Relaxed structures: MoC

The crystal structure of MoC at 10 GPa was changed from NiAs type to rocksalt, WC type or C2/m. The composition was held, and the atoms and the lattice relaxed at 10 GPa within each structure's symmetry.

MoC (Fm-3m), at 10 GPa, relaxed in PBE (ABINIT):
{"group": "Fm-3m", "cell": {"a": 4.328}, "sites": [["C", "4b", 0, 0, 0.5], ["Mo", "4a", 0, 0, 0]]}

MoC (P-6m2), at 10 GPa, relaxed in PBE (ABINIT):
{"group": "P-6m2", "cell": {"a": 2.888, "c": 2.806}, "sites": [["C", "1f", "2/3", "1/3", 0.5], ["Mo", "1a", 0, 0, 0]]}

MoC (P4/nmm), at 10 GPa, relaxed in PBE (ABINIT):
{"group": "P4/nmm", "origin": 2, "cell": {"a": 3.039, "c": 4.389}, "sites": [["C", "2c", 0.25, 0.25, 0.2335], ["Mo", "2c", 0.25, 0.25, 0.7291]]}
